Orthorhombic In3GaSbP3 from first principles

In3GaSbP3 was modelled from In3GaSb4 (Amm2; itself made from InSb by substitution) by replacing 75% of the Sb by P in an ordered pattern.

PBEsol: plane-wave DFT (VASP), gave the structure
HSE06: hybrid DFT (VASP), at the PBEsol geometry
MACE-MPA-0: machine-learned potential, relaxed for itself

Computing times, on virtual CPUs of a shared server
Method | k-points | One run
PBEsol (VASP) | 6×3×3 | 92 s on 1 CPU
HSE06 (VASP) | 3×2×2 | 2.8 min on 2 CPUs
MACE-MPA-0 | n/a | under 1 s on 1 CPU
One run is the wall time to compute the 8-atom cell from scratch, at fixed geometry with those k-points, plus any analysis of its bands, orbitals and charges, which differs between methods.

The formation energy's elemental references include orthorhombic P.

The crystal is orthorhombic (Amm2). Its primitive cell in extended XYZ format, in Å:
8
Lattice="4.2027 0 0 0 4.1838 5.9355 0 -4.1838 5.9355" pbc="T T T"
Ga 0 0 5.777
In 0 0 0.01
In 2.101 1.986 3.045
In 2.101 -1.986 3.045
P 0 -2.009 4.508
P 0 2.009 4.508
P 2.101 0 1.472
Sb 2.101 0 7.311

At 0 K, PBEsol finds no imaginary vibration at the zone centre. Its PBEsol energy of mixing from In3GaSb4 and In3GaP4 in the Amm2 structure is +16 meV/atom.

Property | Method and value
Band gap (eV) | PBEsol gives 0.12, HSE06 gives 1.00
Formation energy (eV/atom) | PBEsol gives −0.171, MACE-MPA-0 gives −0.217
Volume per atom (Å³) | PBEsol gives 26.09, MACE-MPA-0 gives 27.25
Bulk modulus (GPa) | PBEsol gives 63, MACE-MPA-0 gives 62

The PBEsol gap is so narrow that the bands may be crossed or inverted.